Relaxed structures from a DFT study of interstitial Ta in MoS2 (P63/mmc)

They can include metastable forms and reference structures, such as a clean host or a free molecule. Learned potentials proposed many of the starting structures, and made any amorphous part.

A periodic cell (Mo18S36Ta, atomic moments summing to 0.6 μB), relaxed in r2SCAN+rVV10:
55
Lattice="9.5196 0 0 4.7598 8.2442 0 0 0 12.4361" pbc="T T T"
S 4.759 0.918 1.595
S 3.171 3.667 1.595
S 6.348 3.672 1.586
S 9.52 3.664 1.598
S 7.933 6.418 1.604
S 11.114 6.422 1.609
S 1.55 0.896 1.66
S 7.967 0.912 1.662
S 4.771 6.453 1.662
Mo 6.324 1.843 3.149
Mo 4.755 4.563 3.147
Mo 3.19 1.84 3.154
Mo 9.516 1.896 3.233
Mo 7.944 4.587 3.158
Mo 11.094 4.585 3.158
Mo 6.396 7.3 3.237
Mo 9.517 7.324 3.16
Mo 12.645 7.305 3.229
S 1.609 0.933 4.744
S 4.764 0.926 4.711
S 7.912 0.937 4.739
S 3.179 3.667 4.708
S 6.342 3.666 4.704
S 9.521 3.707 4.745
S 4.76 6.39 4.737
S 11.076 6.399 4.745
S 7.969 6.395 4.75
S 3.202 1.845 7.686
S 6.309 1.849 7.678
S 9.521 1.854 7.693
S 4.758 4.538 7.685
S 7.937 4.578 7.725
S 11.101 4.577 7.721
S 6.368 7.309 7.692
S 9.514 7.319 7.718
S 12.671 7.31 7.686
Mo 1.634 0.939 9.203
Mo 7.882 0.946 9.19
Mo 4.764 6.348 9.197
Mo 4.762 0.92 9.269
Mo 3.186 3.66 9.272
Mo 6.335 3.657 9.271
Mo 9.524 3.681 9.282
Mo 7.955 6.401 9.281
Mo 11.089 6.404 9.274
S 3.167 1.823 10.822
S 6.346 1.826 10.826
S 9.508 1.792 10.767
S 4.76 4.579 10.832
S 7.931 4.572 10.843
S 11.108 4.578 10.834
S 6.314 7.333 10.768
S 9.521 7.326 10.835
S 12.727 7.348 10.768
Ta 14.264 8.242 12.431

A periodic cell (Mo18S36Ta, charge +2, atomic moments summing to 2.3 μB), relaxed in r2SCAN+rVV10:
55
Lattice="9.5196 0 0 4.7598 8.2442 0 0 0 12.4361" pbc="T T T"
S 1.6 0.909 1.639
S 4.784 0.91 1.577
S 7.97 0.913 1.6
S 3.199 3.661 1.579
S 6.373 3.663 1.57
S 9.541 3.664 1.586
S 7.952 6.411 1.592
S 11.131 6.412 1.59
S 4.789 6.405 1.656
Mo 3.212 1.832 3.131
Mo 6.36 1.831 3.123
Mo 4.783 4.544 3.136
Mo 7.954 4.575 3.14
Mo 11.124 4.573 3.137
Mo 9.537 7.321 3.142
Mo 9.534 1.851 3.177
Mo 6.392 7.305 3.202
Mo 12.689 7.314 3.182
S 1.627 0.931 4.712
S 4.793 0.92 4.689
S 7.942 0.923 4.705
S 6.37 3.647 4.691
S 3.196 3.655 4.694
S 9.542 3.678 4.705
S 4.776 6.384 4.719
S 7.977 6.396 4.719
S 11.114 6.399 4.708
S 3.214 1.811 7.65
S 6.386 7.286 7.646
S 6.354 1.813 7.659
S 9.536 1.821 7.655
S 4.781 4.532 7.652
S 7.963 4.547 7.67
S 11.12 4.548 7.672
S 9.545 7.291 7.668
S 12.689 7.291 7.657
Mo 1.631 0.905 9.175
Mo 4.786 0.888 9.223
Mo 7.939 0.903 9.188
Mo 3.2 3.636 9.22
Mo 6.371 3.64 9.225
Mo 9.544 3.651 9.233
Mo 4.781 6.361 9.17
Mo 7.978 6.369 9.228
Mo 11.113 6.371 9.232
S 9.539 1.795 10.749
S 6.365 7.298 10.711
S 12.717 7.303 10.733
S 3.193 1.798 10.768
S 6.366 1.803 10.774
S 7.953 4.549 10.793
S 11.131 4.542 10.784
S 4.78 4.553 10.771
S 9.539 7.293 10.782
Ta 4.889 8.104 12.403

A periodic cell (Mo38S76Ta, charge +2, atomic moments summing to 2.3 μB), relaxed in r2SCAN+rVV10:
115
Lattice="-11.1062 -8.2442 0 1.5866 -13.7404 0 -3.1732 -5.4962 12.4361" pbc="T T T"
Ta -1.557 -8.276 0.001
S -7.945 -21.053 1.567
S -9.533 -18.304 1.6
S -6.359 -18.305 1.566
S -7.925 -15.561 1.571
S -4.76 -15.562 1.558
S -1.584 -15.574 1.563
S -9.508 -12.808 1.571
S -6.334 -12.806 1.565
S -3.171 -12.821 1.573
S 0.004 -12.824 1.574
S -11.102 -10.077 1.564
S -7.925 -10.057 1.564
S -4.746 -10.057 1.594
S -6.359 -7.313 1.571
S -4.767 -4.565 1.569
S -1.584 -4.587 1.591
S -1.585 -10.058 1.671
S -3.165 -7.325 1.652
S -0.008 -7.326 1.661
Mo -9.521 -20.145 3.138
Mo -6.356 -20.14 3.121
Mo -7.934 -17.392 3.136
Mo -4.764 -17.389 3.118
Mo -3.175 -14.653 3.118
Mo 0.004 -14.656 3.119
Mo -9.489 -14.629 3.137
Mo -6.339 -14.644 3.118
Mo -11.101 -11.899 3.131
Mo -7.926 -11.89 3.119
Mo -4.756 -11.897 3.134
Mo -1.585 -11.934 3.143
Mo -9.519 -9.15 3.118
Mo -6.348 -9.145 3.133
Mo -4.788 -6.386 3.135
Mo -3.174 -3.656 3.13
Mo -3.201 -9.162 3.214
Mo 0.029 -9.165 3.22
Mo -1.588 -6.373 3.209
S -7.932 -21.066 4.68
S -9.487 -18.329 4.727
S -6.343 -18.309 4.679
S -3.188 -18.3 4.684
S -7.914 -15.552 4.687
S -4.759 -15.563 4.674
S -1.587 -15.564 4.675
S -11.076 -15.539 4.735
S -9.501 -12.801 4.685
S -6.346 -12.815 4.677
S -3.176 -12.837 4.689
S 0.004 -12.841 4.69
S -11.1 -10.066 4.677
S -7.938 -10.062 4.678
S -4.791 -10.081 4.719
S -1.589 -10.103 4.738
S -6.365 -7.308 4.686
S -3.205 -7.297 4.733
S -1.585 -4.535 4.716
S -4.762 -17.453 7.714
S -6.38 -14.685 7.705
S -3.14 -14.686 7.701
S -7.963 -11.902 7.721
S -4.762 -11.882 7.706
S -1.556 -11.903 7.718
S -11.083 -22.921 7.75
S -9.515 -20.168 7.76
S -6.353 -20.167 7.759
S -11.106 -17.413 7.76
S -7.952 -17.427 7.751
S -1.569 -17.429 7.751
S -12.692 -14.668 7.765
S -9.537 -14.677 7.755
S -11.106 -11.922 7.762
S -9.518 -9.166 7.76
S -6.349 -9.148 7.752
S -3.173 -9.15 7.752
S -4.759 -6.424 7.761
Mo -4.76 -15.616 9.222
Mo -6.371 -12.821 9.229
Mo -3.147 -12.82 9.224
Mo -9.51 -23.83 9.319
Mo -11.105 -21.084 9.305
Mo -7.933 -21.081 9.321
Mo -12.696 -18.332 9.304
Mo -9.526 -18.34 9.318
Mo -6.35 -18.332 9.303
Mo -3.172 -18.329 9.304
Mo -11.113 -15.586 9.322
Mo -7.961 -15.602 9.303
Mo -1.555 -15.601 9.299
Mo -12.689 -12.841 9.321
Mo -9.518 -12.839 9.307
Mo -7.93 -10.085 9.306
Mo -4.76 -10.054 9.301
Mo -6.35 -7.33 9.319
Mo -3.172 -7.333 9.321
S -12.706 -20.172 10.844
S -4.762 -17.4 10.841
S -6.335 -14.663 10.782
S -3.183 -14.662 10.772
S -7.919 -11.927 10.846
S -4.76 -11.927 10.78
S -11.095 -22.917 10.867
S -7.922 -22.915 10.874
S -9.528 -20.173 10.873
S -6.35 -20.152 10.873
S -11.117 -17.425 10.874
S -7.941 -17.425 10.866
S -1.581 -17.42 10.867
S -12.693 -14.668 10.881
S -9.527 -14.672 10.869
S -11.095 -11.925 10.874
S -6.348 -9.159 10.867
S -3.173 -9.164 10.867
S -4.762 -6.409 10.873

A periodic cell (Mo18S36Ta, charge +2, atomic moments summing to 2.3 μB), relaxed in r2SCAN+rVV10:
55
Lattice="9.5196 0 0 4.7598 8.2442 0 0 0 12.4361" pbc="T T T"
S 1.574 0.89 1.512
S 4.769 0.879 1.513
S 7.958 0.89 1.515
S 3.152 3.659 1.503
S 6.379 3.658 1.508
S 9.522 3.654 1.531
S 4.766 6.422 1.505
S 7.953 6.4 1.536
S 11.1 6.403 1.535
Mo 3.155 1.797 3.032
Mo 6.372 1.797 3.038
Mo 4.762 4.593 3.018
Mo 9.522 1.811 3.085
Mo 7.953 4.576 3.095
Mo 11.086 4.579 3.089
Mo 6.349 7.308 3.083
Mo 9.524 7.298 3.102
Mo 12.698 7.31 3.084
S 1.599 0.902 4.631
S 4.773 0.916 4.609
S 7.94 0.9 4.635
S 6.342 3.642 4.58
S 3.185 3.652 4.564
S 9.527 3.65 4.645
S 4.766 6.392 4.631
S 7.937 6.399 4.65
S 11.118 6.4 4.656
Ta 4.712 2.846 6.237
S 3.162 1.835 7.938
S 6.304 1.816 7.926
S 9.49 1.824 7.869
S 7.898 4.561 7.891
S 11.08 4.564 7.891
S 6.316 7.31 7.867
S 9.489 7.315 7.884
S 12.66 7.309 7.861
S 4.724 4.543 7.951
Mo 1.544 0.895 9.415
Mo 7.924 0.894 9.417
Mo 9.494 3.655 9.439
Mo 4.732 6.422 9.422
Mo 7.907 6.401 9.434
Mo 11.078 6.401 9.434
Mo 4.736 0.879 9.483
Mo 3.118 3.665 9.501
Mo 6.346 3.658 9.491
S 3.121 1.796 11.01
S 6.34 1.799 11.008
S 9.489 1.806 10.98
S 4.733 4.589 11.015
S 7.922 4.578 11.01
S 11.054 4.581 11.014
S 6.311 7.318 10.981
S 9.489 7.293 11.006
S 12.67 7.319 10.981

A periodic cell (Mo38S76Ta, charge +2, atomic moments summing to 2.3 μB), relaxed in r2SCAN+rVV10:
115
Lattice="-11.1062 -8.2442 0 1.5866 -13.7404 0 -3.1732 -5.4962 12.4361" pbc="T T T"
S -7.945 -21.089 1.494
S -9.526 -18.312 1.523
S -6.363 -18.306 1.478
S -7.936 -15.56 1.522
S -1.552 -15.562 1.524
S -4.745 -15.539 1.49
S -9.504 -12.825 1.538
S -6.334 -12.825 1.534
S -3.152 -12.822 1.532
S 0.012 -12.822 1.532
S -11.088 -10.081 1.535
S -7.918 -10.098 1.527
S -4.743 -10.098 1.526
S -1.573 -10.081 1.534
S -6.329 -7.366 1.483
S -3.13 -7.346 1.497
S 0.015 -7.326 1.534
S -4.713 -4.567 1.483
S -1.552 -4.573 1.527
Mo -6.355 -20.17 3.002
Mo -4.744 -17.375 2.998
Mo -4.721 -6.429 3.008
Mo -9.503 -20.15 3.077
Mo -7.949 -17.388 3.071
Mo -9.509 -14.652 3.093
Mo -6.332 -14.661 3.077
Mo -3.154 -14.659 3.075
Mo 0.024 -14.65 3.091
Mo -11.084 -11.907 3.095
Mo -7.919 -11.916 3.095
Mo -4.741 -11.919 3.09
Mo -1.57 -11.909 3.092
Mo -9.5 -9.162 3.08
Mo -6.331 -9.194 3.078
Mo -3.161 -9.163 3.08
Mo 0.005 -9.158 3.091
Mo -1.573 -6.41 3.08
Mo -3.129 -3.647 3.076
S -6.325 -18.325 4.546
S -7.906 -21.062 4.62
S -9.515 -18.317 4.639
S -3.168 -18.326 4.558
S -11.102 -15.569 4.647
S -7.923 -15.569 4.64
S -4.742 -15.588 4.616
S -1.562 -15.565 4.639
S -6.328 -12.839 4.646
S -3.154 -12.838 4.644
S 0.025 -12.817 4.645
S -11.08 -10.07 4.648
S -7.918 -10.087 4.643
S -4.742 -10.092 4.641
S -1.581 -10.076 4.647
S -6.332 -7.323 4.563
S -3.17 -7.323 4.622
S -1.563 -4.578 4.643
S -9.504 -12.827 4.655
Ta -4.774 -19.196 6.22
S -11.133 -22.91 7.787
S -9.543 -20.156 7.793
S -11.11 -17.412 7.788
S -7.936 -17.413 7.818
S -1.614 -17.414 7.817
S -12.696 -14.661 7.795
S -9.524 -14.662 7.79
S -3.189 -14.65 7.793
S -6.365 -14.647 7.796
S -11.13 -11.919 7.789
S -7.952 -11.899 7.789
S -4.777 -11.899 7.788
S -1.602 -11.91 7.78
S -9.546 -9.169 7.795
S -3.181 -9.167 7.793
S -6.364 -9.148 7.814
S -6.351 -20.149 7.875
S -4.775 -17.413 7.888
S -4.78 -6.409 7.877
Mo -9.543 -23.826 9.344
Mo -11.129 -21.073 9.34
Mo -12.703 -18.327 9.341
Mo -11.112 -15.578 9.344
Mo -9.535 -12.827 9.343
Mo -6.365 -12.817 9.344
Mo -3.187 -12.82 9.341
Mo -7.977 -21.086 9.358
Mo -9.534 -18.326 9.357
Mo -6.388 -18.308 9.436
Mo -3.161 -18.309 9.435
Mo -7.946 -15.574 9.358
Mo -1.606 -15.574 9.356
Mo -4.776 -15.539 9.362
Mo -12.708 -12.831 9.358
Mo -7.952 -10.076 9.356
Mo -4.773 -10.075 9.354
Mo -6.36 -7.359 9.429
Mo -3.158 -7.346 9.359
S -11.123 -22.9 10.9
S -7.966 -22.913 10.909
S -12.708 -20.154 10.897
S -9.553 -20.164 10.909
S -11.124 -17.409 10.902
S -7.979 -17.39 10.944
S -1.572 -17.389 10.943
S -12.688 -14.669 10.911
S -9.535 -14.654 10.902
S -6.365 -14.636 10.912
S -3.186 -14.636 10.911
S -11.116 -11.913 10.903
S -7.953 -11.911 10.902
S -4.772 -11.909 10.9
S -6.361 -9.195 10.938
S -3.172 -9.174 10.909
S -6.39 -20.175 10.952
S -4.774 -17.37 10.957
S -4.744 -6.434 10.954

A periodic cell (Mo38S76Ta, charge +4, atomic moments summing to 0.8 μB), relaxed in r2SCAN+rVV10:
115
Lattice="-11.1062 -8.2442 0 1.5866 -13.7404 0 -3.1732 -5.4962 12.4361" pbc="T T T"
S -7.91 -21.057 1.535
S -9.518 -18.312 1.537
S -6.346 -18.309 1.538
S -7.933 -15.565 1.537
S -4.763 -15.572 1.53
S -1.57 -15.559 1.517
S -9.5 -12.811 1.542
S -6.333 -12.818 1.532
S -3.162 -12.823 1.529
S 0.02 -12.821 1.526
S -11.072 -10.075 1.533
S -7.904 -10.064 1.541
S -4.737 -10.074 1.547
S -1.582 -10.079 1.543
S -6.31 -7.31 1.564
S -3.162 -7.326 1.594
S -0.005 -7.314 1.557
S -4.76 -4.58 1.565
S -1.559 -4.58 1.562
Mo -9.505 -20.147 3.089
Mo -6.335 -20.137 3.102
Mo -7.934 -17.396 3.097
Mo -4.785 -17.38 3.106
Mo -3.163 -14.651 3.083
Mo -9.507 -14.644 3.101
Mo -6.342 -14.644 3.09
Mo 0.024 -14.65 3.081
Mo -11.061 -11.887 3.108
Mo -7.909 -11.898 3.097
Mo -4.747 -11.913 3.096
Mo -1.568 -11.918 3.092
Mo -6.324 -9.155 3.108
Mo -3.157 -9.195 3.123
Mo 0.006 -9.159 3.102
Mo -9.493 -9.145 3.094
Mo -4.753 -6.405 3.149
Mo -1.56 -6.409 3.137
Mo -3.156 -3.618 3.075
S -4.766 -15.539 4.647
S -1.569 -15.537 4.64
S -3.159 -12.833 4.647
S 0.023 -12.83 4.644
S -11.073 -10.045 4.648
S -7.923 -21.057 4.651
S -9.514 -18.323 4.652
S -6.367 -18.308 4.659
S -3.181 -18.228 4.656
S -11.068 -15.579 4.667
S -7.923 -15.563 4.652
S -9.478 -12.813 4.658
S -6.333 -12.823 4.652
S -7.915 -10.07 4.656
S -4.758 -10.109 4.665
S -1.557 -10.115 4.661
S -3.147 -7.394 4.704
S -6.363 -7.331 4.672
S -1.56 -4.519 4.671
Ta -3.223 -5.495 6.224
S -1.594 -17.331 7.727
S -11.107 -22.867 7.771
S -9.536 -20.153 7.783
S -6.395 -20.165 7.774
S -11.105 -17.435 7.786
S -7.947 -17.413 7.78
S -4.803 -17.398 7.761
S -12.689 -14.727 7.77
S -9.503 -14.669 7.776
S -6.357 -14.653 7.781
S -3.204 -14.618 7.77
S -11.094 -11.905 7.767
S -7.947 -11.921 7.785
S -4.785 -11.904 7.79
S -1.602 -11.901 7.787
S -9.542 -9.168 7.781
S -6.386 -9.197 7.788
S -3.191 -9.198 7.792
S -4.798 -6.503 7.767
Mo -9.545 -23.822 9.331
Mo -11.122 -21.064 9.34
Mo -7.96 -21.079 9.338
Mo -9.527 -18.332 9.343
Mo -6.362 -18.334 9.329
Mo -3.197 -18.327 9.281
Mo -11.088 -15.595 9.327
Mo -7.935 -15.582 9.336
Mo -4.768 -15.575 9.327
Mo -1.603 -15.537 9.31
Mo -12.698 -12.829 9.293
Mo -9.534 -12.84 9.335
Mo -6.363 -12.831 9.346
Mo -3.193 -12.815 9.341
Mo -7.963 -10.094 9.344
Mo -6.401 -7.354 9.326
Mo -12.705 -18.326 9.351
Mo -4.785 -10.083 9.353
Mo -3.189 -7.375 9.357
S -1.604 -17.408 10.838
S -11.132 -22.902 10.889
S -7.964 -22.913 10.896
S -12.707 -20.154 10.905
S -9.536 -20.157 10.902
S -6.37 -20.164 10.893
S -11.107 -17.403 10.902
S -7.934 -17.412 10.895
S -4.751 -17.422 10.867
S -12.695 -14.657 10.871
S -9.525 -14.671 10.895
S -6.35 -14.667 10.896
S -3.182 -14.656 10.888
S -11.142 -11.926 10.877
S -7.958 -11.922 10.902
S -4.781 -11.912 10.908
S -6.383 -9.164 10.903
S -3.191 -9.173 10.916
S -4.788 -6.413 10.866

A periodic cell (Mo18S36Ta, charge +4, atomic moments summing to 0.8 μB), relaxed in r2SCAN+rVV10:
55
Lattice="9.5196 0 0 4.7598 8.2442 0 0 0 12.4361" pbc="T T T"
S 1.551 0.905 1.467
S 4.733 0.915 1.462
S 7.919 0.907 1.46
S 3.137 3.661 1.481
S 6.35 3.673 1.485
S 9.497 3.66 1.507
S 4.737 6.406 1.459
S 7.906 6.406 1.491
S 11.083 6.398 1.487
Mo 3.139 1.818 3.029
Mo 6.326 1.823 3.022
Mo 9.49 1.791 3.04
Mo 4.736 4.573 3.027
Mo 6.289 7.328 3.034
Mo 12.68 7.323 3.026
Mo 9.495 7.354 3.016
Mo 7.912 4.574 3.076
Mo 11.094 4.563 3.058
S 1.56 0.904 4.593
S 4.742 0.936 4.581
S 7.903 0.9 4.579
S 3.176 3.646 4.587
S 6.307 3.647 4.583
S 9.519 3.577 4.624
S 4.73 6.403 4.58
S 7.883 6.483 4.588
S 11.123 6.456 4.606
Ta 9.45 5.476 6.108
S 3.19 1.849 7.74
S 11.116 4.56 7.737
S 9.53 7.369 7.718
S 9.541 1.829 7.767
S 6.375 1.853 7.754
S 4.785 4.602 7.753
S 7.945 4.552 7.77
S 6.35 7.352 7.757
S 12.729 7.354 7.761
Mo 1.62 0.937 9.312
Mo 7.954 0.938 9.319
Mo 4.787 0.955 9.285
Mo 9.548 3.65 9.338
Mo 3.216 3.68 9.289
Mo 6.354 3.68 9.305
Mo 4.786 6.427 9.315
Mo 7.944 6.44 9.297
Mo 11.139 6.435 9.286
S 11.142 4.599 10.849
S 9.546 7.351 10.836
S 9.546 1.836 10.884
S 3.213 1.858 10.858
S 6.35 1.851 10.866
S 4.773 4.587 10.867
S 7.948 4.598 10.86
S 6.379 7.341 10.866
S 12.7 7.335 10.862

A periodic cell (Mo38S76Ta, charge +4, atomic moments summing to 0.8 μB), relaxed in r2SCAN+rVV10:
115
Lattice="-11.1062 -8.2442 0 1.5866 -13.7404 0 -3.1732 -5.4962 12.4361" pbc="T T T"
S -7.935 -21.078 1.523
S -9.536 -18.332 1.519
S -6.358 -18.32 1.528
S -7.968 -15.576 1.531
S -4.793 -15.574 1.536
S -6.384 -12.831 1.531
S -3.211 -12.84 1.527
S -0.02 -12.828 1.514
S -7.948 -10.077 1.532
S -4.782 -10.085 1.524
S -1.612 -10.091 1.523
S -6.353 -7.328 1.533
S -3.188 -7.34 1.54
S -0.031 -7.344 1.537
S -1.62 -15.587 1.567
S -9.565 -12.822 1.556
S -11.117 -10.09 1.56
S -4.756 -4.572 1.564
S -1.612 -4.588 1.596
Mo -9.533 -20.159 3.075
Mo -6.356 -20.149 3.085
Mo -7.955 -17.412 3.082
Mo -4.784 -17.403 3.099
Mo -9.55 -14.669 3.098
Mo -6.383 -14.661 3.092
Mo -3.234 -14.645 3.107
Mo -0.018 -14.621 3.075
Mo -11.116 -11.917 3.143
Mo -7.956 -11.909 3.096
Mo -4.792 -11.91 3.084
Mo -1.612 -11.917 3.079
Mo -6.357 -9.164 3.087
Mo -3.197 -9.18 3.088
Mo -0.018 -9.185 3.085
Mo -9.505 -9.148 3.098
Mo -1.607 -6.465 3.119
Mo -4.773 -6.42 3.103
Mo -3.201 -3.669 3.155
S -7.933 -21.047 4.639
S -9.533 -18.339 4.637
S -6.374 -18.323 4.644
S -7.963 -15.589 4.646
S -6.373 -12.829 4.647
S -3.217 -12.802 4.644
S -0.018 -12.798 4.639
S -4.783 -10.089 4.644
S -1.61 -10.098 4.641
S -6.365 -7.336 4.648
S -3.228 -18.339 4.671
S -11.112 -15.629 4.656
S -4.819 -15.574 4.656
S -1.633 -15.489 4.662
S -9.513 -12.846 4.665
S -7.923 -10.077 4.65
S -11.095 -10.011 4.662
S -3.211 -7.379 4.66
S -1.597 -4.681 4.703
Ta -1.632 -2.773 6.168
S -11.091 -22.848 7.725
S -9.494 -20.114 7.764
S -6.339 -20.149 7.775
S -1.598 -17.473 7.776
S -11.093 -17.386 7.779
S -7.92 -17.394 7.776
S -4.776 -17.405 7.773
S -12.683 -14.678 7.79
S -9.491 -14.673 7.778
S -6.329 -14.653 7.775
S -3.185 -14.641 7.763
S -11.089 -11.956 7.762
S -7.89 -11.908 7.77
S -4.74 -11.895 7.776
S -1.587 -11.865 7.766
S -6.332 -9.161 7.779
S -9.483 -9.147 7.763
S -3.169 -9.144 7.784
S -4.769 -6.433 7.785
Mo -9.496 -23.81 9.297
Mo -7.93 -21.063 9.325
Mo -11.094 -21.029 9.303
Mo -12.684 -18.301 9.333
Mo -9.507 -18.306 9.331
Mo -6.346 -18.319 9.334
Mo -3.2 -18.334 9.329
Mo -11.09 -15.566 9.343
Mo -7.913 -15.571 9.335
Mo -4.748 -15.574 9.329
Mo -1.585 -15.566 9.293
Mo -9.476 -12.833 9.318
Mo -6.321 -12.821 9.33
Mo -3.153 -12.815 9.325
Mo -7.92 -10.08 9.33
Mo -4.748 -10.071 9.339
Mo -6.347 -7.334 9.338
Mo -3.17 -7.324 9.348
Mo -12.681 -12.858 9.356
S -11.093 -22.889 10.84
S -7.936 -22.904 10.875
S -6.349 -20.153 10.891
S -12.669 -20.14 10.881
S -9.518 -20.143 10.881
S -11.091 -17.396 10.896
S -7.923 -17.397 10.894
S -4.759 -17.405 10.892
S -1.588 -17.396 10.871
S -12.681 -14.66 10.912
S -6.323 -14.651 10.89
S -3.142 -14.658 10.873
S -9.492 -14.642 10.893
S -11.078 -11.899 10.868
S -7.912 -11.912 10.888
S -4.736 -11.906 10.89
S -6.342 -9.163 10.896
S -3.164 -9.154 10.9
S -4.768 -6.407 10.901

A periodic cell (Mo18S36Ta, charge +4, net moment 1 μB), relaxed in HSE06:
55
Lattice="9.5196 0 0 4.7598 8.2442 0 0 0 12.4361" pbc="T T T"
S 7.887 0.958 1.537
S 1.634 0.894 1.589
S 4.748 0.918 1.595
S 3.163 3.672 1.587
S 6.345 3.677 1.58
S 9.517 3.696 1.589
S 4.813 6.385 1.583
S 7.95 6.408 1.608
S 11.082 6.409 1.592
Mo 3.179 1.848 3.117
Mo 6.322 1.847 3.105
Mo 9.514 1.842 3.09
Mo 4.75 4.56 3.112
Mo 7.924 4.577 3.134
Mo 11.103 4.582 3.129
Mo 9.516 7.333 3.139
Mo 12.685 7.327 3.084
Mo 6.37 7.311 3.153
S 1.582 0.933 4.65
S 7.931 0.922 4.621
S 4.744 6.41 4.647
S 4.761 0.94 4.667
S 9.517 3.648 4.657
S 3.175 3.67 4.668
S 6.328 3.658 4.666
S 7.943 6.407 4.688
S 11.129 6.43 4.658
S 6.336 1.837 7.742
S 3.15 1.814 7.772
S 9.535 1.835 7.782
S 4.762 4.596 7.773
S 7.95 4.586 7.764
S 11.103 4.574 7.761
S 6.348 7.322 7.809
S 9.518 7.304 7.762
S 12.697 7.311 7.78
Mo 1.594 0.917 9.345
Mo 4.763 0.91 9.291
Mo 7.909 0.933 9.276
Mo 3.176 3.662 9.3
Mo 6.355 3.668 9.295
Mo 9.529 3.684 9.318
Mo 4.764 6.402 9.339
Mo 7.956 6.398 9.325
Mo 11.099 6.396 9.313
S 3.196 1.835 10.837
S 6.329 1.836 10.821
S 9.467 1.859 10.847
S 4.762 4.549 10.84
S 7.933 4.567 10.849
S 11.116 4.572 10.842
S 9.531 7.326 10.835
S 12.645 7.351 10.841
S 6.391 7.288 10.892
Ta 9.518 -0.001 12.434

A periodic cell (Mo18S36Ta, charge +3, net moment 2 μB), relaxed in HSE06:
55
Lattice="9.5196 0 0 4.7598 8.2442 0 0 0 12.4361" pbc="T T T"
S 1.595 0.922 1.642
S 4.755 0.916 1.608
S 7.92 0.955 1.61
S 3.167 3.667 1.605
S 6.349 3.67 1.6
S 9.518 3.678 1.618
S 4.786 6.389 1.615
S 7.94 6.411 1.62
S 11.098 6.413 1.613
Mo 3.184 1.842 3.136
Mo 6.325 1.842 3.132
Mo 4.755 4.559 3.132
Mo 11.104 4.581 3.147
Mo 9.517 7.33 3.149
Mo 12.68 7.324 3.138
Mo 9.514 1.856 3.169
Mo 7.926 4.579 3.151
Mo 6.362 7.315 3.174
S 1.599 0.928 4.686
S 4.761 0.929 4.681
S 7.918 0.922 4.673
S 3.18 3.665 4.681
S 6.332 3.659 4.681
S 9.519 3.676 4.693
S 4.752 6.401 4.675
S 7.941 6.41 4.696
S 11.116 6.421 4.681
S 3.164 1.824 7.748
S 6.338 1.835 7.733
S 4.76 4.569 7.737
S 7.947 4.585 7.749
S 11.098 4.579 7.749
S 9.518 7.315 7.748
S 12.68 7.316 7.743
S 9.527 1.843 7.754
S 6.361 7.322 7.756
Mo 1.599 0.92 9.291
Mo 4.763 0.914 9.28
Mo 7.917 0.929 9.255
Mo 3.175 3.664 9.282
Mo 6.353 3.666 9.278
Mo 9.524 3.684 9.297
Mo 4.765 6.389 9.261
Mo 7.954 6.402 9.297
Mo 11.094 6.402 9.293
S 3.181 1.831 10.817
S 6.339 1.833 10.809
S 9.495 1.854 10.815
S 4.761 4.566 10.812
S 7.929 4.574 10.83
S 11.111 4.577 10.824
S 6.359 7.291 10.819
S 9.523 7.328 10.821
S 12.683 7.322 10.787
Ta 14.276 8.242 12.433

A periodic cell (Mo18S36Ta, charge +2, net moment 3 μB), relaxed in HSE06:
55
Lattice="9.5196 0 0 4.7598 8.2442 0 0 0 12.4361" pbc="T T T"
S 4.761 0.917 1.633
S 3.171 3.671 1.632
S 6.352 3.672 1.625
S 1.569 0.909 1.697
S 7.952 0.909 1.693
S 9.52 3.663 1.651
S 4.76 6.439 1.694
S 7.928 6.419 1.652
S 11.111 6.42 1.655
Mo 3.185 1.842 3.161
Mo 6.33 1.843 3.159
Mo 9.515 1.856 3.23
Mo 4.759 4.565 3.159
Mo 7.931 4.581 3.177
Mo 11.102 4.58 3.179
Mo 6.363 7.316 3.231
Mo 9.515 7.329 3.179
Mo 12.668 7.317 3.232
S 1.613 0.935 4.732
S 4.763 0.931 4.703
S 7.908 0.935 4.733
S 3.184 3.665 4.703
S 6.338 3.663 4.702
S 9.519 3.689 4.73
S 4.76 6.388 4.734
S 7.953 6.403 4.731
S 11.084 6.403 4.732
S 3.194 1.841 7.697
S 6.326 1.841 7.698
S 9.519 1.857 7.696
S 4.76 4.555 7.7
S 7.941 4.581 7.728
S 11.095 4.579 7.727
S 6.371 7.31 7.696
S 9.516 7.313 7.726
S 12.666 7.309 7.698
Mo 1.611 0.927 9.198
Mo 7.916 0.929 9.198
Mo 4.764 6.388 9.2
Mo 4.764 0.916 9.251
Mo 3.177 3.664 9.251
Mo 6.348 3.663 9.252
Mo 9.52 3.679 9.27
Mo 7.948 6.401 9.27
Mo 11.094 6.402 9.269
S 9.519 1.805 10.736
S 6.327 7.335 10.737
S 12.71 7.335 10.732
S 3.168 1.825 10.774
S 6.35 1.825 10.777
S 4.759 4.581 10.778
S 7.927 4.572 10.804
S 11.108 4.573 10.797
S 9.518 7.327 10.796
Ta 9.518 -0.001 12.433
